Relaxed structures: NbB2

In NbB2, a fraction x of the Nb atoms was replaced by V. Every composition used one cell of 9 atoms with 3 of these sites, and the atoms and the lattice relaxed.

Nb2VB6 (R-3m), relaxed in LDA (ABINIT):
{"group": "R-3m", "cell": {"a": 5.265, "c": 9.595}, "sites": [["B", "18g", 0, 0.3361, 0.5], ["Nb", "6c", 0, 0, 0.3349], ["V", "3a", 0, 0, 0]]}
